Crystal record: Cu4Al2InGaO8 (C2/m)

This crystal was derived from CuGaO2 (R-3m) by making a 1 + 1 superlattice of Ga and Al (11-20) planes, then replacing 50% of the Ga by In in an ordered pattern.

How was it computed?
HSE06: hybrid DFT (our DFT code), gave the structure
r2SCAN: meta-GGA DFT (our DFT code), relaxed for itself

Computing times, on virtual CPUs of a shared AMD EPYC server
Method | k-points | One run
HSE06 (our DFT code) | 6×6×6 | 97 s on 8 CPUs
HSE06 (VASP) | 3×3×3 | not given
r2SCAN (our DFT code) | 6×6×6 | 2.2 min on 1 CPU
r2SCAN+D3(BJ) (our DFT code) | 6×6×6 | 1.8 min on 1 CPU
r2SCANh (our DFT code) | 3×3×3 | 58 s on 2 CPUs
RPA@r2SCAN (VASP) | n/a | not given
One run is the wall time to compute the 16-atom cell from scratch, at fixed geometry with those k-points, plus any analysis of its bands, orbitals and charges, which differs between methods. Semilocal runs correct the energies, forces and stresses of HSE06 (VASP) for a coarse k-mesh, and a single run's time leaves them out. The RPA's time for a cell covers about twenty starts of its program, on the primitive cell and several k-meshes, which count as one run.

Where are the atoms?
The crystal is monoclinic (C2/m). Its primitive cell in POSCAR format:
Cu4Al2InGaO8
1.0
0 0 -6.0003
-1.5099 5.0086 3.0002
5.9441 -0.0378 3.0002
O Cu Al In Ga
8 4 2 1 1
Direct
0.2423 0.1291 0.325
0.7118 0.1291 0.325
0.7035 0.5809 0.3261
0.2122 0.599 0.3255
0.7577 0.8709 0.675
0.2882 0.8709 0.675
0.7878 0.401 0.6745
0.2965 0.4191 0.6739
0 0 0
0.5 0 0
0 0.5 0
0.5 0.5 0
0.5 0.5 0.5
0 0.5 0.5
0 0 0.5
0.5 0 0.5

What does the calculation predict?
Band gap (eV): HSE06 gives 2.73, r2SCAN gives 1.57
Formation energy (eV/atom): HSE06 gives −1.706, r2SCAN gives −1.801
Volume per atom (Å³): HSE06 gives 11.14, r2SCAN gives 11.08
Harmonic-mean electron mass (m_e): r2SCAN gives 0.574

In HSE06 the gap is direct in this ordered cell; the valence edge is mainly Cu d; the conduction edge is mainly Cu d and O s.

What is known of its stability?
At 0 K, PBEsol in our DFT code finds no imaginary vibration at the zone centre, though the machine-learned potential SevenNet-l3i5 finds it unstable, with imaginary vibration at the zone centre (down to 32i cm⁻¹). Its HSE06 energy of mixing from Cu2AlGaO4 and Cu2AlInO4 in the P2/m structure is +14 meV/atom. The RPA's numerical error is about 5 meV per atom in a crystal with a clear gap and 15 in one without, or at times three times that, so it doesn't resolve smaller differences. In RPA@r2SCAN (VASP), at the HSE06 geometry, this crystal's formation energy from the elements is −1.878 eV/atom, and its energy of mixing from Cu2AlGaO4 and Cu2AlInO4 in the P2/m structure is 12.3 meV/atom.